Relaxed structures: AlSb

In AlSb, every Al atom was replaced by Ga or In. Each began in the structure of AlSb, and the atoms and the lattice relaxed within its symmetry.

GaSb (F-43m), held on the lattice of AlSb, relaxed in PBE (VASP):
{"group": "F-43m", "cell": {"a": 6.232}, "sites": [["Ga", "4a", 0, 0, 0], ["Sb", "4d", 0.25, 0.25, 0.75]]}

GaSb (F-43m), held on the lattice of AlSb, relaxed in LDA (GPAW):
{"group": "F-43m", "cell": {"a": 6.099}, "sites": [["Ga", "4a", 0, 0, 0], ["Sb", "4d", 0.25, 0.25, 0.75]]}
